Computed properties of Li2CuMo2O8 (P-1)

This crystal was modelled from Li2CuW2O8 (P-1) by replacing W by Mo.

Our DFT code relaxed the cell in PBE, with our DFT code's soft PAW datasets, plane waves to 420 eV, Gaussian smearing of 0.02 eV. That geometry also served for the hybrid PBE0 (our DFT code). A copy was also relaxed with the machine-learned potential PET-OMat-S.

Computing times, on virtual CPUs of a shared Intel Xeon (Granite Rapids) server
Method | k-points | One run
PBE (our DFT code) | 5×5×4 | 1.8 min on 2 CPUs
r2SCAN (our DFT code) | 5×5×4 | 3 min on 2 CPUs
PBE0 (our DFT code) | 3×3×3 | 4.2 min on 2 CPUs
PET-OMat-S | n/a | under 1 s on 1 CPU
One run is the wall time to compute the 13-atom cell from scratch, at fixed geometry with those k-points, plus any analysis of its bands, orbitals and charges, which differs between methods.

The PBE0 k-mesh misses a band edge, which was reached by a step of 0.14 eV along the PBE bands. Bulk Li2CuMo2O8 was computed with parallel spins. At its relaxed geometry under PBE, the lower of two antiparallel starts ends within 15 meV per magnetic atom, so the true order is left open.

Method | Band gap (eV) | Formation energy (eV/atom) | Spin moment per atom (μB) | Volume per atom (Å³)
PBE | 0.53 | −1.828 | 0.08 | 11.44
PBE0 | 3.98 | n/a | 0.08 | n/a
PET-OMat-S | n/a | n/a | n/a | 11.17

In PBE the valence edge is mainly O p and Cu d; the conduction edge is mainly Cu d and O p. In Quantum ESPRESSO, PBE gives a band gap of 0.37 eV.

At 0 K, PBE finds no imaginary vibration at the zone centre.

{"space_group": "P-1 (No. 2)", "abc_angstrom": [5.147, 5.511, 6.064], "angles": [69.51, 81.86, 67.31], "sites": [["Li", "2i", 0.0679, 0.42, 0.7906], ["O", "2i", 0.269, 0.2786, 0.0999], ["O", "2i", 0.8613, 0.2195, 0.3665], ["O", "2i", 0.3622, 0.2008, 0.5964], ["O", "2i", 0.2358, 0.7515, 0.1685], ["Cu", "1e", 0.5, 0.5, 0], ["Mo", "2i", 0.7228, 0.0553, 0.6659]]}